Crystal record: MgRu2P (Cmcm)

The starting structure is a calculated one from the Alexandria database (agm003636031).

r2SCAN: meta-GGA DFT (VASP), gave the structure
PBEsol: plane-wave DFT (VASP), relaxed for itself
MACE-MPA-0: machine-learned potential, relaxed for itself
OFR2: meta-GGA DFT (VASP), at the r2SCAN geometry

Computing times, on virtual CPUs of a shared Intel Xeon server
Method | k-points | One run
r2SCAN (VASP) | 11×6×11 | not given
r2SCAN (GPAW) | 11×6×11 | 8.8 min on 8 CPUs
PBEsol (VASP) | 11×6×11 | not given
OFR2 (VASP) | 11×6×11 | not given
LAK (VASP) | 11×6×11 | not given
MACE-MPA-0 | n/a | under 1 s on 1 CPU
PBEsol+DMFT (w2dynamics) | 12×6×12 | not given
One run is the wall time to compute the 8-atom cell from scratch, at fixed geometry with those k-points, plus any analysis of its bands, orbitals and charges, which differs between methods. DMFT's k-points and times are for primitive cells, which can have fewer atoms, and one run covers its bands and all the iterations of its loop.

The formation energy's elemental references include orthorhombic P. OFR2 is an orbital-free form of r2SCAN, made for metals, which takes the density's Laplacian in place of the kinetic energy density. The density of states is a broadened average over interpolated bands, and can be 20% or more from the value at the Fermi level itself.

{"space_group": "Cmcm (No. 63)", "abc_angstrom": [3.115, 12.004, 6.106], "angles": [90, 90, 90], "sites": [["Mg", "4c", 0, 0.0074, 0.75], ["P", "4c", 0, 0.2146, 0.25], ["Ru", "8f", 0, 0.644, 0.0049]]}

At 0 K, MACE-MPA-0 finds no imaginary vibration in a supercell of 16 atoms.

Property | r2SCAN | PBEsol | MACE-MPA-0 | OFR2
Formation energy (eV/atom) | −0.510 | −0.463 | −0.498 | n/a
Volume per atom (Å³) | 14.27 | 14.12 | 14.36 | n/a
Bulk modulus (GPa) | n/a | n/a | 139 | n/a
Density of states at E_F (states/eV per atom) | 0.48 | 0.57 | n/a | 0.55

It has no band gap in r2SCAN, and the states at the Fermi level are mainly Ru d. Dynamical mean-field theory (PBEsol+DMFT in w2dynamics; U = 4.7 eV and J = 0.62 eV on Ru d; a static U of 2 eV on P p) describes the paramagnet at 600 K. Such results depend on U and J, and some true Mott insulators stay metals. The paramagnet is a Fermi liquid. It has a mass enhancement of 1.2 and no large unscreened d moment.